Relaxed structures: Pb8SSe3Te4

In Pb8SSe3Te4, one Te atom in 8 (site 1 of 2) was replaced by As or Bi. All runs used one cell of 32 atoms, in which the atoms and the lattice relaxed.

Pb8SSe3Te4 (R-3m), relaxed in r2SCAN+rVV10:
{"group": "R-3m", "cell": {"a": 8.898, "c": 21.752}, "sites": [["Pb", "6c", 0, 0, 0.2444], ["Pb", "18h", 0.0045, 0.5023, 0.2435], ["S", "3b", 0, 0, 0.5], ["Se", "9d", 0, 0.5, 0.5], ["Te", "3a", 0, 0, 0], ["Te", "9e", 0, 0.5, 0]]}

Pb8SSe3Te4 (R-3m), relaxed in HSE06:
{"group": "R-3m", "cell": {"a": 8.932, "c": 21.88}, "sites": [["Pb", "6c", 0, 0, 0.2446], ["Pb", "18h", 0.0045, 0.5022, 0.2437], ["S", "3b", 0, 0, 0.5], ["Se", "9d", 0, 0.5, 0.5], ["Te", "3a", 0, 0, 0], ["Te", "9e", 0, 0.5, 0]]}

As substituting for Te (site 1 of 2) in Pb8SSe3Te4 (R-3m), 1 in 8, relaxed in r2SCAN:
{"group": "R-3m", "cell": {"a": 8.894, "c": 43.664}, "sites": [["As", "3a", 0, 0, 0], ["Pb", "6c", 0, 0, 0.1224], ["Pb", "6c", 0, 0, 0.3781], ["Pb", "18h", 0.0098, 0.5049, 0.8791], ["Pb", "18h", 0.017, 0.5085, 0.6249], ["S", "6c", 0, 0, 0.2492], ["Se", "18h", 0.0017, 0.5008, 0.7496], ["Te", "3b", 0, 0, 0.5], ["Te", "9d", 0, 0.5, 0.5], ["Te", "9e", 0, 0.5, 0]]}

As substituting for Te (site 1 of 2) in Pb8SSe3Te4 (R-3m), 1 in 8, relaxed in PBEsol:
{"group": "R-3m", "cell": {"a": 8.771, "c": 43.129}, "sites": [["As", "3a", 0, 0, 0], ["Pb", "6c", 0, 0, 0.1223], ["Pb", "6c", 0, 0, 0.3781], ["Pb", "18h", 0.0095, 0.5048, 0.8792], ["Pb", "18h", 0.0152, 0.5076, 0.6247], ["S", "6c", 0, 0, 0.2503], ["Se", "18h", 0.0009, 0.5004, 0.7498], ["Te", "3b", 0, 0, 0.5], ["Te", "9d", 0, 0.5, 0.5], ["Te", "9e", 0, 0.5, 0]]}

As substituting for Te (site 1 of 2) in Pb8SSe3Te4 (R-3m), 1 in 8, relaxed in r2SCAN+rVV10:
{"group": "R-3m", "cell": {"a": 8.837, "c": 43.349}, "sites": [["As", "3a", 0, 0, 0], ["Pb", "6c", 0, 0, 0.1224], ["Pb", "6c", 0, 0, 0.3781], ["Pb", "18h", 0.0095, 0.5048, 0.8791], ["Pb", "18h", 0.0161, 0.5081, 0.6248], ["S", "6c", 0, 0, 0.2498], ["Se", "18h", 0.0013, 0.5006, 0.7497], ["Te", "3b", 0, 0, 0.5], ["Te", "9d", 0, 0.5, 0.5], ["Te", "9e", 0, 0.5, 0]]}

As substituting for Te (site 1 of 2) in Pb8SSe3Te4 (R-3m), 1 in 8, relaxed in HSE06:
{"group": "R-3m", "cell": {"a": 8.875, "c": 43.603}, "sites": [["As", "3a", 0, 0, 0], ["Pb", "6c", 0, 0, 0.1225], ["Pb", "6c", 0, 0, 0.378], ["Pb", "18h", 0.0099, 0.505, 0.879], ["Pb", "18h", 0.017, 0.5085, 0.6249], ["S", "6c", 0, 0, 0.249], ["Se", "18h", 0.0019, 0.5009, 0.7495], ["Te", "3b", 0, 0, 0.5], ["Te", "9d", 0, 0.5, 0.5], ["Te", "9e", 0, 0.5, 0]]}

Bi substituting for Te (site 1 of 2) in Pb8SSe3Te4 (R-3m), 1 in 8, relaxed in r2SCAN:
{"group": "R-3m", "cell": {"a": 8.931, "c": 43.867}, "sites": [["Bi", "3a", 0, 0, 0], ["Pb", "6c", 0, 0, 0.1223], ["Pb", "6c", 0, 0, 0.378], ["Pb", "18h", 0.0008, 0.5004, 0.6228], ["Pb", "18h", 0.0064, 0.5032, 0.8784], ["S", "6c", 0, 0, 0.2483], ["Se", "18h", 0.0007, 0.5004, 0.2499], ["Te", "3b", 0, 0, 0.5], ["Te", "9d", 0, 0.5, 0.5], ["Te", "9e", 0, 0.5, 0]]}

Bi substituting for Te (site 1 of 2) in Pb8SSe3Te4 (R-3m), 1 in 8, relaxed in PBEsol:
{"group": "R-3m", "cell": {"a": 8.807, "c": 43.321}, "sites": [["Bi", "3a", 0, 0, 0], ["Pb", "6c", 0, 0, 0.1222], ["Pb", "6c", 0, 0, 0.3779], ["Pb", "18h", 0.0005, 0.5002, 0.3775], ["Pb", "18h", 0.0063, 0.5031, 0.8785], ["S", "6c", 0, 0, 0.2487], ["Se", "18h", 0.0011, 0.5006, 0.2498], ["Te", "3b", 0, 0, 0.5], ["Te", "9d", 0, 0.5, 0.5], ["Te", "9e", 0, 0.5, 0]]}

Bi substituting for Te (site 1 of 2) in Pb8SSe3Te4 (R-3m), 1 in 8, relaxed in r2SCAN+rVV10:
{"group": "R-3m", "cell": {"a": 8.873, "c": 43.556}, "sites": [["Bi", "3a", 0, 0, 0], ["Pb", "6c", 0, 0, 0.1222], ["Pb", "6c", 0, 0, 0.378], ["Pb", "18h", 0.0005, 0.5002, 0.6227], ["Pb", "18h", 0.0063, 0.5031, 0.8785], ["S", "6c", 0, 0, 0.2486], ["Se", "18h", 0.0009, 0.5005, 0.2499], ["Te", "3b", 0, 0, 0.5], ["Te", "9d", 0, 0.5, 0.5], ["Te", "9e", 0, 0.5, 0]]}

Bi substituting for Te (site 1 of 2) in Pb8SSe3Te4 (R-3m), 1 in 8, relaxed in HSE06:
{"group": "R-3m", "cell": {"a": 8.91, "c": 43.79}, "sites": [["Bi", "3a", 0, 0, 0], ["Pb", "6c", 0, 0, 0.1223], ["Pb", "6c", 0, 0, 0.3778], ["Pb", "18h", 0.0008, 0.5004, 0.6226], ["Pb", "18h", 0.0064, 0.5032, 0.8783], ["S", "6c", 0, 0, 0.2484], ["Se", "18h", 0.0007, 0.5003, 0.2499], ["Te", "3b", 0, 0, 0.5], ["Te", "9d", 0, 0.5, 0.5], ["Te", "9e", 0, 0.5, 0]]}
